Tetragonal HfTa2O4 from first principles

This crystal was built from TiV2O4 (Fd-3m) by replacing Ti by Hf, then replacing V by Ta.

Method
The geometry is from r2SCAN (our DFT code, 500 eV cutoff) under symmetry constraints. Values from the hybrid HSE06 (our DFT code), the machine-learned potential PET-OMat-S and the hybrid HISS (our DFT code) follow a separate relaxation.

Computing times, on virtual CPUs of a shared Intel Xeon server
Method | k-points | One run
r2SCAN (our DFT code) | 7×7×7 | 84 s on 1 CPU
TASK (VASP) | 7×7×7 | not given
r2SCAN+D3(BJ) (our DFT code) | 7×7×7 | 3.3 min on 2 CPUs
HISS (our DFT code) | 7×7×7 | 2.1 min on 8 CPUs
HSE06 (our DFT code) | 7×7×7 | 1.8 min on 12 CPUs
PET-OMat-S | n/a | under 1 s on 1 CPU
One run is the wall time to compute the 14-atom cell from scratch, at fixed geometry with those k-points, plus any analysis of its bands, orbitals and charges, which differs between methods.

A machine-learned potential finds that this structure, once disturbed, distorts and gains at least 225 meV per atom. HSE06 tends to make a metal's bands too wide and its moments too large, so a GGA is often nearer to measurement. HISS tends to make a metal's bands too wide and its moments too large, so a GGA is often nearer to measurement. HISS is a doubly range-separated hybrid on PBE, with exact exchange only at middle range. The density of states is a broadened average over interpolated bands, and can be 20% or more from the value at the Fermi level itself. A review of the runs doubts the highest phonon at Γ and volume per atom from PET-OMat-S, as this method may have relaxed the cell to another structure than the given one.

Structure
The crystal is tetragonal, I41/amd (No. 141, origin choice 1), with a = 6.721 Å, c = 6.844 Å. Its sites are O 16h (0.191, 0, 0.205); Hf 4b (0, 0, 1/2); Ta 8c (0, 1/4, 0.125).

Properties
Property | r2SCAN | HSE06 | PET-OMat-S | HISS
Formation energy (eV/atom) | −2.223 | −2.058 | n/a | n/a
Volume per atom (Å³) | 11.04 | 10.95 | 11.45 | 10.87
Density of states within 0.4 eV of E_F (states/eV per atom) | 0.31 | 0.23 | n/a | 0.23
Highest phonon at Γ (cm⁻¹) | 671 | n/a | 613 | n/a

It has no band gap in r2SCAN, and the states at the Fermi level are mainly Ta d. It has none in HISS or HSE06 either. With 10×10×10 k-points in place of 7×7×7, r2SCAN gives a density of states within 0.4 eV of E_F of 0.28 states/eV per atom.

Stability
At 0 K, r2SCAN finds it unstable, with imaginary vibration at the zone centre (down to 238i cm⁻¹).